Relaxed structures: FeSbS

Films of FeSbS with (010) faces were cut to different thicknesses. Each has the bulk's composition, and bare surfaces. The in-plane lattice was held at the bulk's, and all atoms relaxed.

FeSbS (P21/c), relaxed in PBEsol (VASP):
{"group": "P2_1/c", "cell": {"a": 5.974, "b": 5.843, "c": 5.959, "beta": 112.78}, "sites": [["Fe", "4e", 0.3022, 0.0181, 0.3029], ["S", "4e", 0.358, 0.1405, 0.6701], ["Sb", "4e", 0.1473, 0.6337, 0.3689]]}

The (010) surface of FeSbS (P21/c), 5.8 Å film, relaxed in PBEsol (VASP) (doubtful):
12
Lattice="5.9591 -0.0018 0 -2.3115 5.5085 0 0 0 17.5647" pbc="T T F"
Sb 1.915 0.723 6.435
S 3.539 3.54 6.503
Fe -0.517 3.825 7.396
Fe 4.078 1.736 7.522
Sb 1.748 4.745 7.962
S 0.179 1.951 8.135
S 3.159 1.95 9.43
Sb -1.231 4.746 9.603
Fe 1.098 1.737 10.042
Fe 2.463 3.825 10.169
Sb 4.894 0.722 11.13
S 0.56 3.541 11.062

The (010) surface of FeSbS (P21/c), 8.8 Å film, relaxed in PBEsol (VASP) (doubtful):
18
Lattice="5.9591 -0.0018 0 -2.3115 5.5085 0 0 0 20.4864" pbc="T T F"
Sb 1.964 0.708 6.421
S 3.556 3.54 6.48
Fe -0.491 3.798 7.354
Fe 4.076 1.757 7.554
Sb 1.772 4.727 7.992
S 0.219 1.933 8.136
S 3.14 1.975 9.433
Sb -1.198 4.709 9.476
Fe 1.126 1.653 10.166
Fe 2.522 3.854 10.32
Sb 4.845 0.798 11.011
S 0.508 3.531 11.053
S 3.429 3.573 12.35
Sb 1.876 0.78 12.494
Fe -0.429 3.75 12.932
Fe 4.138 1.709 13.132
S 0.091 1.966 14.007
Sb 1.683 4.799 14.065

The (010) surface of FeSbS (P21/c), 11.7 Å film, relaxed in PBEsol (VASP) (doubtful):
24
Lattice="5.9591 -0.0018 0 -2.3115 5.5085 0 0 0 23.4081" pbc="T T F"
Sb 1.945 0.722 6.412
S 3.533 3.555 6.492
Fe -0.504 3.812 7.352
Fe 4.061 1.762 7.542
Sb 1.754 4.739 8.007
S 0.203 1.942 8.123
S 3.137 1.969 9.424
Sb -1.203 4.703 9.488
Fe 1.118 1.659 10.147
Fe 2.527 3.843 10.34
Sb 4.836 0.808 11.022
S 0.478 3.528 11.067
S 3.457 3.527 12.342
Sb 1.856 0.809 12.387
Fe -0.452 3.844 13.068
Fe 4.097 1.658 13.262
Sb 1.776 4.702 13.92
S 0.158 1.97 13.984
S 3.183 1.941 15.285
Sb -1.225 4.74 15.401
Fe 1.082 1.763 15.866
Fe 2.476 3.812 16.056
S 0.554 3.556 16.916
Sb 4.925 0.721 16.996
